Relaxed structures: Zn6TeS5

In Zn6TeS5, every Zn atom was replaced by Cd or Hg. Each began in the structure of Zn6TeS5, and the atoms and the lattice relaxed within its symmetry.

Zn6TeS5 (P31m), relaxed in PBEsol (VASP):
{"group": "P31m", "cell": {"a": 6.695, "c": 6.344}, "sites": [["S", "2b", "1/3", "2/3", 0.879], ["S", "3c", 0, 0.6577, 0.3807], ["Te", "1a", 0, 0, 0.8774], ["Zn", "1a", 0, 0, 0.4683], ["Zn", "2b", "1/3", "2/3", 0.5098], ["Zn", "3c", 0, 0.6369, 0.0149]]}

Zn6TeS5 (P31m), relaxed in LDA (SIESTA):
{"group": "P31m", "cell": {"a": 6.666, "c": 6.318}, "sites": [["S", "2b", "1/3", "2/3", 0.1216], ["S", "3c", 0, 0.3425, 0.619], ["Te", "1a", 0, 0, 0.1221], ["Zn", "1a", 0, 0, 0.5337], ["Zn", "2b", "1/3", "2/3", 0.4903], ["Zn", "3c", 0, 0.3655, 0.9845]]}

Cd6TeS5 (P31m), relaxed in r2SCAN (VASP):
{"group": "P31m", "cell": {"a": 7.346, "c": 6.909}, "sites": [["Cd", "1a", 0, 0, 0.4689], ["Cd", "2b", "1/3", "2/3", 0.5086], ["Cd", "3c", 0, 0.6407, 0.0134], ["S", "2b", "1/3", "2/3", 0.8793], ["S", "3c", 0, 0.6585, 0.3824], ["Te", "1a", 0, 0, 0.8778]]}

Hg6TeS5 (P31m), relaxed in r2SCAN (VASP):
{"group": "P31m", "cell": {"a": 7.397, "c": 6.99}, "sites": [["Hg", "1a", 0, 0, 0.5263], ["Hg", "2b", "1/3", "2/3", 0.4913], ["Hg", "3c", 0, 0.3569, 0.9868], ["S", "2b", "1/3", "2/3", 0.1211], ["S", "3c", 0, 0.3408, 0.6186], ["Te", "1a", 0, 0, 0.1224]]}

Hg6TeS5 (P31m), relaxed in LDA (SIESTA):
{"group": "P31m", "cell": {"a": 7.298, "c": 6.814}, "sites": [["Hg", "1a", 0, 0, 0.4711], ["Hg", "2b", "1/3", "2/3", 0.5046], ["Hg", "3c", 0, 0.6389, 0.0125], ["S", "2b", "1/3", "2/3", 0.8789], ["S", "3c", 0, 0.6597, 0.3839], ["Te", "1a", 0, 0, 0.8824]]}
